Relaxed structures: Y2CN2O2

In Y2CN2O2, one N atom in 18 was replaced by P, As or Se. All runs used one cell of 63 atoms, in which the atoms and the lattice relaxed.

Y2CN2O2 (P-3m1), relaxed in vdW-DF3-opt1 (Quantum ESPRESSO):
{"group": "P-3m1", "cell": {"a": 3.688, "c": 8.159}, "sites": [["C", "1a", 0, 0, 0], ["N", "2c", 0, 0, 0.1515], ["O", "2d", "1/3", "2/3", 0.6029], ["Y", "2d", "1/3", "2/3", 0.3226]]}

Y2CN2O2 (P-3m1), relaxed in B3LYP (our DFT code):
{"group": "P-3m1", "cell": {"a": 3.736, "c": 8.227}, "sites": [["C", "1a", 0, 0, 0], ["N", "2c", 0, 0, 0.1486], ["O", "2d", "1/3", "2/3", 0.6039], ["Y", "2d", "1/3", "2/3", 0.3227]]}

P substituting for N in Y2CN2O2 (P-3m1), 1 in 18, relaxed in r2SCAN (our DFT code):
{"group": "R3m", "cell": {"a": 11.171, "c": 24.757}, "sites": [["C", "3a", 0, 0, 0.0209], ["C", "3a", 0, 0, 0.3326], ["C", "3a", 0, 0, 0.6662], ["C", "18c", 0.0004, 0.3335, 0.9989], ["N", "3a", 0, 0, 0.0693], ["N", "3a", 0, 0, 0.283], ["N", "3a", 0, 0, 0.3822], ["N", "3a", 0, 0, 0.6167], ["N", "3a", 0, 0, 0.7159], ["N", "18c", 0.001, 0.3361, 0.9493], ["N", "18c", 0.002, 0.335, 0.7152], ["O", "9b", 0.1057, 0.5528, 0.7999], ["O", "9b", 0.1103, 0.5552, 0.1312], ["O", "9b", 0.1109, 0.2219, 0.7977], ["O", "9b", 0.2187, 0.1094, 0.2004], ["O", "9b", 0.2196, 0.1098, 0.534], ["O", "9b", 0.2216, 0.1108, 0.8661], ["P", "3a", 0, 0, 0.956], ["Y", "9b", 0.1034, 0.5517, 0.556], ["Y", "9b", 0.1086, 0.5543, 0.8926], ["Y", "9b", 0.1108, 0.5554, 0.2251], ["Y", "9b", 0.2213, 0.1107, 0.4402], ["Y", "9b", 0.2214, 0.4428, 0.776], ["Y", "9b", 0.222, 0.4441, 0.4396]]}

P substituting for N in Y2CN2O2 (P-3m1), 1 in 18, relaxed in PBEsol (our DFT code):
{"group": "R3m", "cell": {"a": 11.105, "c": 24.59}, "sites": [["C", "3a", 0, 0, 0.0205], ["C", "3a", 0, 0, 0.3327], ["C", "3a", 0, 0, 0.6662], ["C", "18c", 0.0001, 0.3339, 0.6656], ["N", "3a", 0, 0, 0.0696], ["N", "3a", 0, 0, 0.2825], ["N", "3a", 0, 0, 0.3829], ["N", "3a", 0, 0, 0.6161], ["N", "3a", 0, 0, 0.7164], ["N", "18c", 0.001, 0.3356, 0.9487], ["N", "18c", 0.0018, 0.335, 0.7158], ["O", "9b", 0.1059, 0.553, 0.8], ["O", "9b", 0.1103, 0.5551, 0.1315], ["O", "9b", 0.1109, 0.2219, 0.7977], ["O", "9b", 0.2184, 0.1092, 0.2003], ["O", "9b", 0.2197, 0.1099, 0.534], ["O", "9b", 0.2213, 0.1106, 0.8661], ["P", "3a", 0, 0, 0.9551], ["Y", "9b", 0.1031, 0.5515, 0.5559], ["Y", "9b", 0.1087, 0.5543, 0.8924], ["Y", "9b", 0.1106, 0.5553, 0.225], ["Y", "9b", 0.2213, 0.1106, 0.4405], ["Y", "9b", 0.2215, 0.4431, 0.776], ["Y", "9b", 0.2221, 0.4442, 0.4398]]}

P substituting for N in Y2CN2O2 (P-3m1), 1 in 18, relaxed in r2SCAN+rVV10 (our DFT code):
{"group": "R3m", "cell": {"a": 11.132, "c": 24.72}, "sites": [["C", "3a", 0, 0, 0.0211], ["C", "3a", 0, 0, 0.3326], ["C", "3a", 0, 0, 0.6662], ["C", "18c", 0.0004, 0.3334, 0.9989], ["N", "3a", 0, 0, 0.0695], ["N", "3a", 0, 0, 0.2829], ["N", "3a", 0, 0, 0.3823], ["N", "3a", 0, 0, 0.6165], ["N", "3a", 0, 0, 0.716], ["N", "18c", 0.001, 0.336, 0.9492], ["N", "18c", 0.0022, 0.3351, 0.7153], ["O", "9b", 0.1057, 0.5528, 0.7999], ["O", "9b", 0.1103, 0.5551, 0.1313], ["O", "9b", 0.1108, 0.2217, 0.7978], ["O", "9b", 0.2186, 0.1093, 0.2003], ["O", "9b", 0.2196, 0.1098, 0.534], ["O", "9b", 0.2215, 0.1107, 0.8661], ["P", "3a", 0, 0, 0.9562], ["Y", "9b", 0.1034, 0.5517, 0.5561], ["Y", "9b", 0.1087, 0.5543, 0.8926], ["Y", "9b", 0.1108, 0.5554, 0.2251], ["Y", "9b", 0.2213, 0.1107, 0.4402], ["Y", "9b", 0.2214, 0.4427, 0.7759], ["Y", "9b", 0.2221, 0.4441, 0.4395]]}

P substituting for N in Y2CN2O2 (P-3m1), 1 in 18, relaxed in HSE06 (our DFT code):
{"group": "R3m", "cell": {"a": 11.165, "c": 24.684}, "sites": [["C", "3a", 0, 0, 0.0206], ["C", "3a", 0, 0, 0.3327], ["C", "3a", 0, 0, 0.6663], ["C", "18c", 0.0004, 0.3334, 0.9989], ["N", "3a", 0, 0, 0.0689], ["N", "3a", 0, 0, 0.2831], ["N", "3a", 0, 0, 0.3823], ["N", "3a", 0, 0, 0.6168], ["N", "3a", 0, 0, 0.716], ["N", "18c", 0.0009, 0.336, 0.9493], ["N", "18c", 0.002, 0.335, 0.7152], ["O", "9b", 0.1058, 0.5529, 0.7998], ["O", "9b", 0.1104, 0.5552, 0.1312], ["O", "9b", 0.1111, 0.2222, 0.7977], ["O", "9b", 0.2188, 0.1094, 0.2004], ["O", "9b", 0.2196, 0.1098, 0.5341], ["O", "9b", 0.2216, 0.1108, 0.8661], ["P", "3a", 0, 0, 0.9556], ["Y", "9b", 0.1033, 0.5517, 0.5559], ["Y", "9b", 0.1086, 0.5543, 0.8924], ["Y", "9b", 0.1108, 0.5554, 0.2249], ["Y", "9b", 0.2213, 0.1107, 0.4404], ["Y", "9b", 0.2214, 0.4428, 0.7762], ["Y", "9b", 0.2221, 0.4441, 0.4398]]}

P substituting for N in Y2CN2O2 (P-3m1), 1 in 18, relaxed in B3LYP (our DFT code):
{"group": "R3m", "cell": {"a": 11.26, "c": 24.899}, "sites": [["C", "3a", 0, 0, 0.0203], ["C", "3a", 0, 0, 0.3327], ["C", "3a", 0, 0, 0.6664], ["C", "18c", 0, 0.333, 0.3323], ["N", "3a", 0, 0, 0.0682], ["N", "3a", 0, 0, 0.2835], ["N", "3a", 0, 0, 0.3819], ["N", "3a", 0, 0, 0.6173], ["N", "3a", 0, 0, 0.7157], ["N", "18c", 0.001, 0.3364, 0.9497], ["N", "18c", 0.0018, 0.3348, 0.7148], ["O", "9b", 0.1057, 0.5528, 0.7997], ["O", "9b", 0.1105, 0.5552, 0.131], ["O", "9b", 0.111, 0.5555, 0.4643], ["O", "9b", 0.2188, 0.1094, 0.2006], ["O", "9b", 0.2195, 0.1098, 0.5342], ["O", "9b", 0.2219, 0.111, 0.8662], ["P", "3a", 0, 0, 0.9558], ["Y", "9b", 0.1033, 0.5517, 0.556], ["Y", "9b", 0.1086, 0.5543, 0.8926], ["Y", "9b", 0.111, 0.5555, 0.225], ["Y", "9b", 0.2213, 0.1106, 0.4403], ["Y", "9b", 0.2215, 0.4429, 0.7762], ["Y", "9b", 0.222, 0.4441, 0.4397]]}

As substituting for N in Y2CN2O2 (P-3m1), 1 in 18, relaxed in r2SCAN (our DFT code):
{"group": "R3m", "cell": {"a": 11.184, "c": 24.79}, "sites": [["As", "3a", 0, 0, 0.9568], ["C", "3a", 0, 0, 0.0254], ["C", "3a", 0, 0, 0.3323], ["C", "3a", 0, 0, 0.6662], ["C", "18c", 0.0004, 0.3337, 0.9987], ["N", "3a", 0, 0, 0.0735], ["N", "3a", 0, 0, 0.2828], ["N", "3a", 0, 0, 0.3819], ["N", "3a", 0, 0, 0.6167], ["N", "3a", 0, 0, 0.7158], ["N", "18c", 0.0012, 0.3366, 0.9491], ["N", "18c", 0.0021, 0.3348, 0.715], ["O", "9b", 0.1043, 0.5522, 0.7999], ["O", "9b", 0.1103, 0.5551, 0.1311], ["O", "9b", 0.1107, 0.2215, 0.7976], ["O", "9b", 0.2184, 0.1092, 0.2001], ["O", "9b", 0.219, 0.1095, 0.534], ["O", "9b", 0.2216, 0.1108, 0.8659], ["Y", "9b", 0.1024, 0.5512, 0.5555], ["Y", "9b", 0.1082, 0.5541, 0.8924], ["Y", "9b", 0.1108, 0.5554, 0.2249], ["Y", "9b", 0.2209, 0.4418, 0.7762], ["Y", "9b", 0.221, 0.1105, 0.4401], ["Y", "9b", 0.222, 0.444, 0.4394]]}

As substituting for N in Y2CN2O2 (P-3m1), 1 in 18, relaxed in PBEsol (our DFT code):
{"group": "R3m", "cell": {"a": 11.118, "c": 24.626}, "sites": [["As", "3a", 0, 0, 0.956], ["C", "3a", 0, 0, 0.0252], ["C", "3a", 0, 0, 0.3324], ["C", "3a", 0, 0, 0.6661], ["C", "18c", 0.0005, 0.3334, 0.9988], ["N", "3a", 0, 0, 0.074], ["N", "3a", 0, 0, 0.2823], ["N", "3a", 0, 0, 0.3826], ["N", "3a", 0, 0, 0.616], ["N", "3a", 0, 0, 0.7163], ["N", "18c", 0.0013, 0.336, 0.9486], ["N", "18c", 0.002, 0.3349, 0.7156], ["O", "9b", 0.1046, 0.5523, 0.8], ["O", "9b", 0.1102, 0.5551, 0.1313], ["O", "9b", 0.1107, 0.2214, 0.7976], ["O", "9b", 0.2181, 0.109, 0.2], ["O", "9b", 0.2192, 0.1096, 0.5339], ["O", "9b", 0.2212, 0.1106, 0.8658], ["Y", "9b", 0.102, 0.551, 0.5553], ["Y", "9b", 0.1083, 0.5541, 0.8923], ["Y", "9b", 0.1106, 0.5553, 0.2248], ["Y", "9b", 0.221, 0.1105, 0.4403], ["Y", "9b", 0.221, 0.442, 0.7762], ["Y", "9b", 0.222, 0.444, 0.4395]]}

As substituting for N in Y2CN2O2 (P-3m1), 1 in 18, relaxed in vdW-DF3-opt1 (Quantum ESPRESSO):
{"group": "R3m", "cell": {"a": 11.123, "c": 24.728}, "sites": [["As", "3a", 0, 0, 0.9561], ["C", "3a", 0, 0, 0.0256], ["C", "3a", 0, 0, 0.3324], ["C", "3a", 0, 0, 0.6661], ["C", "18c", 0.0005, 0.3335, 0.9987], ["N", "3a", 0, 0, 0.0743], ["N", "3a", 0, 0, 0.2823], ["N", "3a", 0, 0, 0.3825], ["N", "3a", 0, 0, 0.6161], ["N", "3a", 0, 0, 0.7162], ["N", "18c", 0.0013, 0.3362, 0.9486], ["N", "18c", 0.0022, 0.3349, 0.7155], ["O", "9b", 0.1043, 0.5522, 0.8], ["O", "9b", 0.1102, 0.5551, 0.1313], ["O", "9b", 0.1106, 0.2212, 0.7977], ["O", "9b", 0.2179, 0.1089, 0.2], ["O", "9b", 0.2191, 0.1096, 0.5339], ["O", "9b", 0.2212, 0.1106, 0.8658], ["Y", "9b", 0.1019, 0.551, 0.5555], ["Y", "9b", 0.1083, 0.5541, 0.8924], ["Y", "9b", 0.1106, 0.5553, 0.225], ["Y", "9b", 0.2209, 0.4418, 0.7761], ["Y", "9b", 0.2209, 0.1105, 0.4401], ["Y", "9b", 0.222, 0.4441, 0.4394]]}

As substituting for N in Y2CN2O2 (P-3m1), 1 in 18, relaxed in r2SCAN+rVV10 (our DFT code):
{"group": "R3m", "cell": {"a": 11.144, "c": 24.752}, "sites": [["As", "3a", 0, 0, 0.957], ["C", "3a", 0, 0, 0.0256], ["C", "3a", 0, 0, 0.3323], ["C", "3a", 0, 0, 0.6661], ["C", "18c", 0.0003, 0.3336, 0.9987], ["N", "3a", 0, 0, 0.0738], ["N", "3a", 0, 0, 0.2827], ["N", "3a", 0, 0, 0.382], ["N", "3a", 0, 0, 0.6165], ["N", "3a", 0, 0, 0.7158], ["N", "18c", 0.0012, 0.3365, 0.9491], ["N", "18c", 0.0023, 0.3349, 0.7151], ["O", "9b", 0.1043, 0.5522, 0.7999], ["O", "9b", 0.1102, 0.5551, 0.1311], ["O", "9b", 0.1106, 0.2213, 0.7976], ["O", "9b", 0.2183, 0.1091, 0.2001], ["O", "9b", 0.2191, 0.1095, 0.5339], ["O", "9b", 0.2215, 0.1107, 0.8659], ["Y", "9b", 0.1024, 0.5512, 0.5556], ["Y", "9b", 0.1083, 0.5541, 0.8924], ["Y", "9b", 0.1108, 0.5554, 0.225], ["Y", "9b", 0.2208, 0.4417, 0.7762], ["Y", "9b", 0.221, 0.1105, 0.44], ["Y", "9b", 0.222, 0.444, 0.4393]]}

As substituting for N in Y2CN2O2 (P-3m1), 1 in 18, relaxed in HSE06 (our DFT code):
{"group": "R3m", "cell": {"a": 11.177, "c": 24.721}, "sites": [["As", "3a", 0, 0, 0.9564], ["C", "3a", 0, 0, 0.0253], ["C", "3a", 0, 0, 0.3324], ["C", "3a", 0, 0, 0.6663], ["C", "18c", 0.0003, 0.3336, 0.9987], ["N", "3a", 0, 0, 0.0732], ["N", "3a", 0, 0, 0.2829], ["N", "3a", 0, 0, 0.382], ["N", "3a", 0, 0, 0.6168], ["N", "3a", 0, 0, 0.7159], ["N", "18c", 0.0012, 0.3365, 0.9492], ["N", "18c", 0.0021, 0.3348, 0.7149], ["O", "9b", 0.1045, 0.5522, 0.7999], ["O", "9b", 0.1103, 0.5552, 0.131], ["O", "9b", 0.1109, 0.2218, 0.7976], ["O", "9b", 0.2184, 0.1092, 0.2002], ["O", "9b", 0.2191, 0.1095, 0.534], ["O", "9b", 0.2216, 0.1108, 0.8658], ["Y", "9b", 0.1023, 0.5511, 0.5554], ["Y", "9b", 0.1082, 0.5541, 0.8923], ["Y", "9b", 0.1108, 0.5554, 0.2248], ["Y", "9b", 0.2209, 0.4418, 0.7765], ["Y", "9b", 0.221, 0.1105, 0.4403], ["Y", "9b", 0.222, 0.444, 0.4396]]}

As substituting for N in Y2CN2O2 (P-3m1), 1 in 18, relaxed in B3LYP (our DFT code):
{"group": "R3m", "cell": {"a": 11.274, "c": 24.938}, "sites": [["As", "3a", 0, 0, 0.9564], ["C", "3a", 0, 0, 0.0249], ["C", "3a", 0, 0, 0.3324], ["C", "3a", 0, 0, 0.6664], ["C", "18c", 0.0003, 0.333, 0.3321], ["N", "3a", 0, 0, 0.0724], ["N", "3a", 0, 0, 0.2833], ["N", "3a", 0, 0, 0.3816], ["N", "3a", 0, 0, 0.6174], ["N", "3a", 0, 0, 0.7156], ["N", "18c", 0.0012, 0.337, 0.9496], ["N", "18c", 0.0019, 0.3346, 0.7145], ["O", "9b", 0.1043, 0.5522, 0.7998], ["O", "9b", 0.1104, 0.5552, 0.1308], ["O", "9b", 0.111, 0.222, 0.7975], ["O", "9b", 0.2185, 0.1092, 0.2004], ["O", "9b", 0.2189, 0.1095, 0.5342], ["O", "9b", 0.222, 0.111, 0.8659], ["Y", "9b", 0.1023, 0.5511, 0.5555], ["Y", "9b", 0.1081, 0.554, 0.8925], ["Y", "9b", 0.111, 0.5555, 0.2249], ["Y", "9b", 0.2209, 0.4419, 0.7765], ["Y", "9b", 0.221, 0.1105, 0.4402], ["Y", "9b", 0.222, 0.4439, 0.4395]]}

Se substituting for N in Y2CN2O2 (P-3m1), 1 in 18, spin-polarized, relaxed in r2SCAN (our DFT code):
{"group": "R3m", "cell": {"a": 11.183, "c": 24.805}, "sites": [["C", "3a", 0, 0, 0.0251], ["C", "3a", 0, 0, 0.3326], ["C", "3a", 0, 0, 0.6664], ["C", "18c", 0.0012, 0.3335, 0.9987], ["N", "3a", 0, 0, 0.0747], ["N", "3a", 0, 0, 0.2831], ["N", "3a", 0, 0, 0.3822], ["N", "3a", 0, 0, 0.6169], ["N", "3a", 0, 0, 0.716], ["N", "18c", 0.0004, 0.3325, 0.0482], ["N", "18c", 0.0018, 0.3348, 0.949], ["O", "9b", 0.1025, 0.5512, 0.8003], ["O", "9b", 0.1099, 0.5549, 0.1315], ["O", "9b", 0.111, 0.2221, 0.7973], ["O", "9b", 0.2172, 0.1086, 0.1999], ["O", "9b", 0.2186, 0.1093, 0.5346], ["O", "9b", 0.2202, 0.1101, 0.8661], ["Se", "3a", 0, 0, 0.9561], ["Y", "9b", 0.1008, 0.5504, 0.5546], ["Y", "9b", 0.1083, 0.5541, 0.8924], ["Y", "9b", 0.1105, 0.5553, 0.2252], ["Y", "9b", 0.2205, 0.1103, 0.4404], ["Y", "9b", 0.2221, 0.4442, 0.4394], ["Y", "9b", 0.2222, 0.4444, 0.7755]]}

Se substituting for N in Y2CN2O2 (P-3m1), 1 in 18, spin-polarized, relaxed in PBEsol (our DFT code):
{"group": "R3m", "cell": {"a": 11.118, "c": 24.636}, "sites": [["C", "3a", 0, 0, 0.0249], ["C", "3a", 0, 0, 0.3327], ["C", "3a", 0, 0, 0.6663], ["C", "18c", 0.0013, 0.3333, 0.9987], ["N", "3a", 0, 0, 0.075], ["N", "3a", 0, 0, 0.2826], ["N", "3a", 0, 0, 0.3828], ["N", "3a", 0, 0, 0.6162], ["N", "3a", 0, 0, 0.7165], ["N", "18c", 0.0006, 0.3327, 0.0488], ["N", "18c", 0.0018, 0.3344, 0.9485], ["O", "9b", 0.1029, 0.5515, 0.8003], ["O", "9b", 0.1098, 0.5549, 0.1318], ["O", "9b", 0.111, 0.222, 0.7973], ["O", "9b", 0.2169, 0.1085, 0.1998], ["O", "9b", 0.2189, 0.1094, 0.5345], ["O", "9b", 0.22, 0.11, 0.866], ["Se", "3a", 0, 0, 0.9553], ["Y", "9b", 0.1005, 0.5502, 0.5546], ["Y", "9b", 0.1084, 0.5542, 0.8922], ["Y", "9b", 0.1104, 0.5552, 0.225], ["Y", "9b", 0.2205, 0.1103, 0.4407], ["Y", "9b", 0.2221, 0.4443, 0.4396], ["Y", "9b", 0.2222, 0.4444, 0.7755]]}

Se substituting for N in Y2CN2O2 (P-3m1), 1 in 18, spin-polarized, relaxed in r2SCAN+rVV10 (our DFT code):
{"group": "R3m", "cell": {"a": 11.143, "c": 24.765}, "sites": [["C", "3a", 0, 0, 0.0253], ["C", "3a", 0, 0, 0.3326], ["C", "3a", 0, 0, 0.6663], ["C", "18c", 0.0012, 0.3334, 0.9987], ["N", "3a", 0, 0, 0.0749], ["N", "3a", 0, 0, 0.283], ["N", "3a", 0, 0, 0.3822], ["N", "3a", 0, 0, 0.6168], ["N", "3a", 0, 0, 0.716], ["N", "18c", 0.0004, 0.3324, 0.0483], ["N", "18c", 0.0018, 0.3347, 0.949], ["O", "9b", 0.1026, 0.5513, 0.8003], ["O", "9b", 0.1098, 0.5549, 0.1316], ["O", "9b", 0.1109, 0.2219, 0.7973], ["O", "9b", 0.2171, 0.1086, 0.1998], ["O", "9b", 0.2187, 0.1093, 0.5345], ["O", "9b", 0.2201, 0.1101, 0.8661], ["Se", "3a", 0, 0, 0.9561], ["Y", "9b", 0.1008, 0.5504, 0.5547], ["Y", "9b", 0.1083, 0.5542, 0.8924], ["Y", "9b", 0.1105, 0.5552, 0.2252], ["Y", "9b", 0.2205, 0.1103, 0.4403], ["Y", "9b", 0.2221, 0.4442, 0.4393], ["Y", "9b", 0.2221, 0.4442, 0.7754]]}

Se substituting for N in Y2CN2O2 (P-3m1), 1 in 18, spin-polarized, relaxed in B3LYP (our DFT code):
{"group": "R3m", "cell": {"a": 11.273, "c": 24.954}, "sites": [["C", "3a", 0, 0, 0.0247], ["C", "3a", 0, 0, 0.3328], ["C", "3a", 0, 0, 0.6666], ["C", "18c", 0.0012, 0.3338, 0.9986], ["N", "3a", 0, 0, 0.0737], ["N", "3a", 0, 0, 0.2837], ["N", "3a", 0, 0, 0.3819], ["N", "3a", 0, 0, 0.6176], ["N", "3a", 0, 0, 0.7158], ["N", "18c", 0.0001, 0.3316, 0.2828], ["N", "18c", 0.0005, 0.3327, 0.0477], ["O", "9b", 0.1023, 0.5512, 0.8002], ["O", "9b", 0.11, 0.555, 0.1313], ["O", "9b", 0.1107, 0.5553, 0.4639], ["O", "9b", 0.2172, 0.1086, 0.2001], ["O", "9b", 0.2184, 0.1092, 0.5348], ["O", "9b", 0.2205, 0.1102, 0.8662], ["Se", "3a", 0, 0, 0.9558], ["Y", "9b", 0.1006, 0.5503, 0.5545], ["Y", "9b", 0.1081, 0.5541, 0.8925], ["Y", "9b", 0.1107, 0.5553, 0.2251], ["Y", "9b", 0.2205, 0.1103, 0.4405], ["Y", "9b", 0.2218, 0.1109, 0.1091], ["Y", "9b", 0.222, 0.4441, 0.4395]]}
